Relaxed structures: InGa4Al

Films of InGa4Al with (100) faces were cut to different thicknesses. Each has the bulk's composition, and bare surfaces. Indices refer to the conventional cell of the ordered crystal (C2/m). The in-plane lattice was held at the bulk's, and all atoms relaxed.

InGa4Al (C2/m), relaxed in r2SCAN:
{"group": "C2/m", "cell": {"a": 6.863, "b": 4.751, "c": 7.429, "beta": 98.18}, "sites": [["Al", "2c", 0, 0, 0.5], ["Ga", "4i", 0.1509, 0.5, 0.6503], ["Ga", "4i", 0.1881, 0.5, 0.2323], ["In", "2a", 0, 0, 0]]}

The (100) surface of InGa4Al (C2/m), 6.8 Å film, relaxed in PBEsol:
12
Lattice="7.1618 0 0 0 4.8071 0 0 0 18.7691" pbc="T T F"
In 0.585 2.404 6.687
Ga 2.31 0 7.012
Ga 4.946 0 7.514
Al 3.371 2.404 8.079
Ga 0.245 0 8.794
Ga 5.856 2.404 8.963
Ga 2.984 0 9.806
Ga 1.434 2.404 9.975
Al 5.469 0 10.69
Ga 3.894 2.404 11.255
Ga 6.53 2.404 11.757
In 1.093 0 12.082

The (100) surface of InGa4Al (C2/m), 6.8 Å film, relaxed in r2SCAN:
12
Lattice="7.4268 0 0 0 4.7513 0 0 0 18.7691" pbc="T T F"
In 0.846 2.376 6.479
Ga 2.289 0 7.39
Ga 4.902 0 8.03
Al 3.508 2.376 7.975
Ga 6.139 2.376 8.505
Ga 0.175 0 8.964
Ga 1.565 2.376 9.805
Ga 3.028 0 10.264
Ga 4.266 2.376 10.739
Al 5.66 0 10.794
Ga 6.879 2.376 11.379
In 0.894 0 12.29

The (100) surface of InGa4Al (C2/m), 13.5 Å film, relaxed in PBEsol:
24
Lattice="7.1618 0 0 0 4.8071 0 0 0 25.5407" pbc="T T F"
In 0.12 2.404 6.737
Ga 4.592 0 7.441
Ga 1.796 0 7.468
Al 3.108 2.404 7.798
Ga 6.771 0 9.105
Ga 5.441 2.404 9.053
Ga 1.22 2.404 9.733
Ga 3.253 0 9.874
Ga 3.595 2.404 11.189
Ga 6.478 2.404 11.587
In 1.107 0 11.812
Al 5.164 0 11.801
In 1.691 2.404 13.729
Al 4.795 2.404 13.74
Ga 3.481 0 13.954
Ga 6.365 0 14.352
Ga 6.707 2.404 15.666
Ga 1.578 0 15.808
Ga 3.189 2.404 16.436
Ga 4.518 0 16.487
Al 6.852 0 17.743
Ga 1.002 2.404 18.073
Ga 5.368 2.404 18.1
In 2.678 0 18.804
